Relaxed structures: Ba2Pd6BSb

One point defect at a time was put into Ba2Pd6BSb: B-on-Pd antisite; Ba vacancy. The perfect cell has 30 atoms. Its lattice was held, and the atoms relaxed.

A neutral B-on-Pd antisite in Ba2Pd6BSb (C2/m), 30-atom cell, relaxed in r2SCAN:
30
Lattice="3.0444 -1.7577 -6.424 -6.0888 3.5154 -6.424 0 10.5462 0" pbc="T T T"
Pd -3.365 3.712 -12.003
Pd -2.02 1.166 -11.639
Ba -3.013 8.876 -10.892
Sb -0.202 0.116 -9.83
Sb -2.956 5.217 -9.642
Ba 0.056 7.032 -8.599
Ba -2.923 1.688 -8.214
Pd -4.495 4.356 -7.517
Pd -1.466 4.419 -7.533
Pd 1.666 4.45 -7.493
Pd -3.021 6.879 -7.493
Pd -4.56 9.606 -7.533
Pd 0.305 1.368 -7.344
Pd -1.032 9.598 -7.344
B 1.156 -0.668 -6.919
B 0.097 3.434 -6.534
B -2.925 8.745 -6.534
Pd 1.191 8.089 -5.579
Pd -0.006 5.292 -5.369
Pd -4.586 7.905 -5.369
Pd -1.356 2.528 -5.306
Pd 1.615 2.702 -5.291
Pd -1.533 7.797 -5.291
Pd -2.867 10.457 -5.306
Ba -3.105 5.203 -4.469
Ba -0.02 0.012 -3.903
Sb 0.093 6.983 -3.218
Ba 0.027 3.466 -2.175
Pd 0.069 8.746 -1.093
B -0.405 0.234 -0.502

A neutral B-on-Pd antisite in Ba2Pd6BSb (C2/m), 30-atom cell, relaxed in PBEsol:
30
Lattice="2.9996 -1.7318 -6.3888 -5.9993 3.4637 -6.3888 0 10.391 0" pbc="T T T"
Pd -3.261 3.581 -11.904
Ba -2.985 8.722 -10.791
Sb -0.147 0.085 -9.688
Sb -2.924 5.145 -9.594
Ba 0.077 6.931 -8.512
Ba -2.899 1.674 -8.31
Pd -4.399 4.288 -7.477
Pd -1.472 4.346 -7.497
Pd -4.5 9.493 -7.497
Pd 1.647 4.345 -7.448
Pd -2.94 6.793 -7.448
Pd 0.259 1.389 -7.295
Pd -1.074 9.472 -7.295
B 1.12 -0.647 -6.89
B 0.066 3.396 -6.452
B -2.908 8.636 -6.452
Pd 1.268 7.96 -5.515
Pd -0.001 5.249 -5.357
Pd -4.547 7.768 -5.357
Pd -1.481 2.538 -5.321
Pd -4.767 2.752 -5.26
Pd -2.938 10.405 -5.321
Pd 1.58 2.626 -5.243
Pd -1.484 7.709 -5.243
Ba -3.047 5.151 -4.402
Ba -0.052 0.03 -3.931
Sb 0.081 6.887 -3.205
Ba 0.036 3.395 -2.123
Pd 0.086 8.593 -1.088
B -0.389 0.225 -0.552

A neutral Ba vacancy in Ba2Pd6BSb (C2/m), 30-atom cell, relaxed in r2SCAN:
29
Lattice="3.0444 -1.7577 -6.424 -6.0888 3.5154 -6.424 0 10.5462 0" pbc="T T T"
B -2.993 1.728 -12.682
Pd -2.988 3.772 -11.961
Ba -3.025 9 -10.614
Sb -3.07 5.295 -9.657
Ba -0.078 6.99 -8.481
Pd -4.573 4.331 -7.55
Pd -0.078 1.662 -7.488
Pd -1.758 4.205 -7.488
Pd -1.478 9.782 -7.488
Pd -4.521 9.966 -7.488
Pd 1.47 -0.848 -7.439
Pd 1.703 4.579 -7.374
Pd -3.114 6.782 -7.374
B 0.005 3.548 -6.566
B -3.07 8.768 -6.566
Pd -4.228 2.441 -5.615
Pd 1.328 7.733 -5.537
Pd 1.554 2.696 -5.358
Pd -0.129 5.279 -5.358
Pd -1.558 7.852 -5.358
Pd -4.636 8.018 -5.358
Pd -1.456 2.564 -5.279
Pd -2.948 10.525 -5.279
Ba 0.154 -0.089 -4.248
Ba -3.218 5.15 -4.19
Sb -2.98 1.721 -3.191
Sb -0.031 7.042 -3.233
Ba -0.004 3.603 -2.057
Pd 0.052 8.826 -1.126

A neutral Ba vacancy in Ba2Pd6BSb (C2/m), 30-atom cell, relaxed in PBEsol:
29
Lattice="2.9996 -1.7318 -6.3888 -5.9993 3.4637 -6.3888 0 10.391 0" pbc="T T T"
B -2.963 1.711 -12.619
Pd -2.944 3.72 -11.887
Ba -2.984 8.839 -10.573
Sb -3.024 5.201 -9.6
Ba -0.072 6.891 -8.442
Pd -0.059 1.632 -7.458
Pd -4.502 4.276 -7.518
Pd -1.443 9.626 -7.458
Pd 1.445 -0.834 -7.413
Pd -1.723 4.174 -7.449
Pd 1.663 4.503 -7.351
Pd -3.068 6.699 -7.351
Pd -4.476 9.797 -7.449
B 0.003 3.487 -6.506
B -3.018 8.645 -6.506
Pd -4.185 2.416 -5.56
Pd 1.305 7.617 -5.499
Pd -1.444 2.514 -5.254
Pd 1.54 2.644 -5.316
Pd -0.123 5.205 -5.306
Pd -1.52 7.735 -5.316
Pd -4.569 7.895 -5.306
Pd -2.899 10.385 -5.254
Ba 0.144 -0.083 -4.225
Ba -3.148 5.092 -4.184
Sb -2.953 1.705 -3.18
Sb -0.017 6.946 -3.211
Ba -0.005 3.544 -2.053
Pd 0.045 8.688 -1.129
